Computed properties of Ag2Al2SO3 (C2)

Ag2Al2SO3 was built from AgAlS2 (I-42d) by replacing 75% of the S by O in an ordered pattern.

How was it computed?
The geometry is from PBEsol (VASP, 520 eV cutoff) under symmetry constraints. Single-point runs followed with G0W0@r2SCAN (VASP). Values from the machine-learned potential MACE-MPA-0 follow a separate relaxation.

Computing times, on virtual CPUs of a shared Intel Xeon server
Method | k-points | One run
PBEsol (VASP) | 7×7×7 | not given
r2SCAN (VASP) | 7×7×7 | not given
TASK (GPAW) | 7×7×7 | 16 min on 2 CPUs
HSE06 (VASP) | 3×3×3 | not given
G0W0@r2SCAN (VASP) | 4×4×4 | not given
evGW@r2SCAN (VASP) | 3×3×3 | not given
MACE-MPA-0 | n/a | under 1 s on 1 CPU
One run is the wall time to compute the 8-atom cell from scratch, at fixed geometry with those k-points, plus any analysis of its bands, orbitals and charges, which differs between methods. Semilocal runs correct the energies, forces and stresses of HSE06 (VASP) for a coarse k-mesh, and a single run's time leaves them out.

The cell's proportions changed by 25% as it relaxed. The G0W0@r2SCAN k-mesh misses a band edge, which was reached by a step of 0.08 eV along the PBEsol bands.

Where are the atoms?
Monoclinic, C2 (No. 5), with a = 9.526 Å, b = 4.939 Å, c = 5.499 Å, β = 118.0°
Al 4c (0.136, 0.345, 0.411)
O 2b (0, 0.191, 1/2), 4c (0.257, 0.108, 0.364)
S 2a (0, 0.570, 0)
Ag 4c (0.342, 0.417, 0.100)

What is known of its stability?
At 0 K, PBEsol finds no imaginary vibration at the zone centre, though MACE-MPA-0 finds it unstable, with imaginary vibration in a supercell of 64 atoms (down to 53i cm⁻¹).

What does the calculation predict?
Property | Method and value
Band gap (eV) | PBEsol gives 0.72, G0W0@r2SCAN gives 2.23
Volume per atom (Å³) | PBEsol gives 14.28, MACE-MPA-0 gives 14.99
Bulk modulus (GPa) | PBEsol gives 92, MACE-MPA-0 gives 74
Harmonic-mean electron mass (m_e) | PBEsol gives 0.257
Harmonic-mean hole mass (m_e) | PBEsol gives 1.83

In PBEsol the gap is indirect; the valence edge is mainly Ag d, S p and O p. evGW@r2SCAN tends to overestimate gaps. The self-consistent evGW@r2SCAN in the program VASP gives a band gap of 2.59 eV.